Monoclinic Co3Pt6CuNi2 from first principles

This crystal was derived from CoPt2Cu (R-3m) by replacing 66.7% of the Cu by Ni in an ordered pattern.

How was it computed?
r2SCAN: meta-GGA DFT, gave the structure
PBEsol: plane-wave DFT, relaxed for itself
MACE-MPA-0: machine-learned potential, relaxed for itself

Computing times, on virtual CPUs of a shared AMD EPYC server
Method | k-points | One run
r2SCAN | 8×8×4 | 4.6 min on 2 CPUs
PBEsol | 8×8×4 | 1.9 min on 2 CPUs
r2SCAN (second run) | 8×8×4 | 3.3 min on 2 CPUs
MACE-MPA-0 | n/a | under 1 s on 1 CPU
PBEsol+DMFT (w2dynamics) | 8×8×4 | not given
One run is the wall time to compute the 12-atom cell from scratch, at fixed geometry with those k-points, plus any analysis of its bands, orbitals and charges, which differs between methods. DMFT's k-points and times are for primitive cells, which can have fewer atoms, and one run covers its bands and all the iterations of its loop.

Bulk Co3Pt6CuNi2 was computed with parallel spins. At its relaxed geometry under PBEsol, one antiparallel start ends about 20 meV per magnetic atom higher, and no other order was tried.

Where are the atoms?
The crystal is monoclinic (C2/m). Its primitive cell in POSCAR format:
Co3Pt6CuNi2
1.0
-4.0432 -2.3344 0.0004
0.0005 -4.6695 0.0002
1.3472 0.7778 8.5242
Co Cu Ni Pt
3 1 2 6
Direct
0 0 0
0.3315 0.337 0
0.6685 0.663 0
0.5 0 0.5
0.8329 0.3342 0.5
0.1671 0.6658 0.5
0.5839 0.3347 0.7514
0.9186 0.6653 0.7514
0.2492 0 0.7513
0.7508 0 0.2487
0.0814 0.3347 0.2486
0.4161 0.6653 0.2486

What does the calculation predict?
Method | Formation energy (eV/atom) | Spin moment per atom (μB) | Volume per atom (Å³) | Bulk modulus (GPa)
r2SCAN | −0.089 | 0.73 | 13.41 | n/a
PBEsol | −0.044 | 0.70 | 13.11 | 249
MACE-MPA-0 | −0.055 | n/a | 13.76 | 221

It has no band gap in r2SCAN, and the states at the Fermi level are mainly Co d and Pt d. Dynamical mean-field theory (PBEsol+DMFT in w2dynamics; U = 7.3 eV and J = 0.88 eV on Co d; U = 8.5 eV and J = 0.93 eV on Ni d) describes the paramagnet at 600 K. Such results depend on U and J. The paramagnet is a metal whose quasiparticles are damped, so its mass enhancement is rough. It has a mass enhancement of 3.9 and unscreened d moments of up to 1.6 μB.

What is known of its stability?
At 0 K, r2SCAN finds no imaginary vibration at the zone centre. Its r2SCAN energy of mixing from CoPt2Cu and CoPt2Ni in the R-3m structure is +10 meV/atom.